Computed properties of In6GeS (P-6m2)

This crystal was modelled from In6CS (P-6m2; itself made from Li3P by substitution) by replacing C by Ge.

The geometry is from PBE (GPAW, 550 eV cutoff) under symmetry constraints. Values from the machine-learned potential MACE-MPA-0 follow a separate relaxation.

Computing times, on virtual CPUs of a shared server
Method | k-points | One run
PBE (GPAW) | 10×10×4 | 2.9 min on 4 CPUs
SCAN (GPAW) | 10×10×4 | 3.8 min on 8 CPUs
MACE-MPA-0 | n/a | under 1 s on 1 CPU
One run is the wall time to compute the 8-atom cell from scratch, at fixed geometry with those k-points, plus any analysis of its bands, orbitals and charges, which differs between methods.

A machine-learned potential finds that this structure, once disturbed, distorts and gains at least 100 meV per atom. The density of states is a broadened average over interpolated bands, and can be 20% or more from the value at the Fermi level itself. The formation energy's elemental references include the S8 molecule.

data_In6GeS
_symmetry_space_group_name_H-M 'P-6m2'
_symmetry_Int_Tables_number 187
_cell_length_a 4.883
_cell_length_b 4.883
_cell_length_c 12.179
_cell_angle_alpha 90
_cell_angle_beta 90
_cell_angle_gamma 120
loop_
_atom_site_label
_atom_site_fract_x
_atom_site_fract_y
_atom_site_fract_z
Ge1 0.6667 0.3333 0
S1 0 0 0.5
In1 0.3333 0.6667 0
In2 0.3333 0.6667 0.5
In3 0.6667 0.3333 0.2275
In4 0 0 0.2805

Property | PBE | MACE-MPA-0
Formation energy (eV/atom) | 0.066 | 0.062
Volume per atom (Å³) | 31.43 | 31.02
Density of states at E_F (states/eV per atom) | 0.42 | n/a

It has no band gap in PBE, and the states at the Fermi level are mainly In p and In s.

At 0 K, MACE-MPA-0 finds it unstable, with imaginary vibration at the zone centre (down to 48i cm⁻¹). In PBE it is unstable against its elements.